Magnetic moments of Pr3Ni13B2 (P6/mmm)

The starting structure is Materials Project mp-1188184.

VASP relaxed the atoms and the lattice in PBE, with PBE PAW potentials (B, Ni_pv, Pr_3), a 520 eV cutoff, Gaussian smearing of 0.1 eV and 6×6×3 k-points along the computed cell's own vectors. The spins are collinear and spin–orbit coupling is left out, so no moment has an orbital part. An atom's moment is the part within a sphere round it, so the atoms' moments needn't add up to the cell's.

Computing times, on virtual CPUs of a shared Intel Xeon server
Method | k-points | Work | Runs | Total CPU time
PBE (VASP) | 6×6×3 | 1 cell of 18 atoms, relaxed | 6 | 4.5 h
A total includes any relaxation, mostly from another method's geometry, and further runs for band edges, spin states, other properties or references, whose cells and meshes can differ.

The 4f electrons of Pr are frozen in the core, as in Pr³⁺, so no computed moment includes theirs. By Hund's rules the free ion has 3.2 μB, from spin and orbit together, and a crystal's field can lower that. The PBE formation energy is against the pure elements, each relaxed by the same method, and has no fitted corrections. In a test on known compounds, such values lay typically 0.05 eV per atom from measured enthalpies, and over 0.18 in one case of ten. It doesn't show whether the crystal is stable against other compounds.

Property | Method and value
Net spin moment of the 18-atom cell, without the 4f electrons of Pr | PBE gives 1.20 μB
Formation energy | PBE gives −0.353 eV/atom
Volume | PBE gives 13.34 Å³ per atom

In PBE the state given has parallel spins, and no gap or one of under 0.1 eV. Its spins started with sizes of 1.5 μB on Ni. The crystal was first relaxed from a start with parallel spins, and two other patterns of signs were then tried at that geometry. Both ended with much the same moments as the first. An order that wasn't tried may lie lower. The relaxation kept the symmetry of the atoms and their starting spins. Any distortions of under 0.02 Å were then averaged out.

The crystal is hexagonal (P6/mmm). Its 18-atom cell in JSON:
{"lattice_angstrom": [[5.0388, 0.0, 0.0], [-2.5194, 4.3638, 0.0], [0.0, 0.0, 10.9233]], "species": ["B", "B", "Ni", "Ni", "Ni", "Ni", "Ni", "Ni", "Ni", "Ni", "Ni", "Ni", "Ni", "Ni", "Ni", "Pr", "Pr", "Pr"], "fractional": [[0.6667, 0.3333, 0.0], [0.3333, 0.6667, 0.0], [0.5, 0.5, 0.5], [0.5, 0.0, 0.5], [0.0, 0.5, 0.5], [0.6667, 0.3333, 0.6812], [0.3333, 0.6667, 0.6812], [0.3333, 0.6667, 0.3188], [0.6667, 0.3333, 0.3188], [0.5, 0.5, 0.8676], [0.5, 0.0, 0.8676], [0.0, 0.5, 0.8676], [0.5, 0.5, 0.1324], [0.5, 0.0, 0.1324], [0.0, 0.5, 0.1324], [0.0, 0.0, 0.0], [0.0, 0.0, 0.6718], [0.0, 0.0, 0.3282]]}

Spin moments in μB, without the 4f electrons of Pr, in the same order of atoms:
PBE: 0.00 0.00 0.26 0.26 0.26 0.14 0.14 0.14 0.14 0.00 0.00 0.00 0.00 0.00 0.00 −0.01 −0.02 −0.02